Tetragonal Ti2ZnSb3 from first principles

The starting structure is a calculated one, made by putting other elements into a structure from the Materials Project or the Crystallography Open Database and relaxing it with the learned potential PET-OMat.

The geometry is from r2SCAN (our DFT code, 500 eV cutoff) under symmetry constraints. Values from PBEsol (our DFT code) follow a separate relaxation.

Computing times, on virtual CPUs of a shared AMD EPYC server
Method | k-points | One run
r2SCAN (our DFT code) | 10×10×5 | 64 s on 1 CPU
PBEsol (our DFT code) | 10×10×5 | 39 s on 1 CPU
LAK (VASP) | 10×10×5 | not given
OFR2 (VASP) | 10×10×5 | not given
HSE06 (our DFT code) | 8×8×4 | 68 s on 4 CPUs
PBEsol+DMFT (w2dynamics) | 10×10×6 | not given
One run is the wall time to compute the 6-atom cell from scratch, at fixed geometry with those k-points, plus any analysis of its bands, orbitals and charges, which differs between methods. DMFT's k-points and times are for primitive cells, which can have fewer atoms, and one run covers its bands and all the iterations of its loop.

The plasma energy is the unscreened one, from the bands' slopes on the Fermi surface, which was sampled on a fine grid of its own, and not on the k-mesh. It is not the plasmon's energy, which is shifted by transitions between bands. Among metals that have been measured, Drude fits to optical data mostly come within 10% of such values for simple and noble metals. They are up to about 40% lower for transition metals and their compounds, and lower still for strongly correlated ones. The mean over directions is a root mean square, and can be far from the value in any one direction: here the values in the basal plane and along c differ by a factor of up to 1.9. The resistivity is only the part that phonons cause in a perfect, ordered crystal, by the Boltzmann equation with harmonic phonons and no thermal expansion. In tests, half of 74 compounds measured 1.1 to 2 times r2SCAN's value, or 1.2 to 2.1 times PBEsol's, in part from their defects. A quarter measured more, carbides often several times as much, and a few about a third less than was computed. The mean over directions is the inverse of the mean conductivity, and is near a polycrystal's value.

The crystal is tetragonal (P-4m2). Its primitive cell in extended XYZ format, in Å:
6
Lattice="3.8267 0 0 0 3.8267 0 0 0 8.2739" pbc="T T T"
Ti 0 1.913 2.184
Ti 1.913 0 6.09
Zn 0 0 0
Sb 1.913 1.913 0
Sb 0 1.913 5.178
Sb 1.913 0 3.096

Method | Formation energy (eV/atom) | Volume per atom (Å³) | Resistivity from phonons at 300 K (mean over directions), in μΩ cm | Drude plasma energy (mean over directions), in eV
r2SCAN | −0.374 | 20.19 | 49.5 | 3.47
PBEsol | −0.396 | 19.57 | 38.4 | 3.49

It has no band gap in r2SCAN, and the states at the Fermi level are mainly Ti d. It has none in HSE06 either. LAK in the program VASP disagrees on the formation energy, giving −0.240 eV/atom. Dynamical mean-field theory (PBEsol+DMFT in w2dynamics; U = 3.7 eV and J = 0.57 eV on Ti d; a static U of 2 eV on Sb p) describes the paramagnet at 600 K. Such results depend on U and J, and some true Mott insulators stay metals. The paramagnet is a Fermi liquid. It has a mass enhancement of 1.2 and no large unscreened d moment.

At 0 K, r2SCAN finds no imaginary vibration in a supercell of 192 atoms.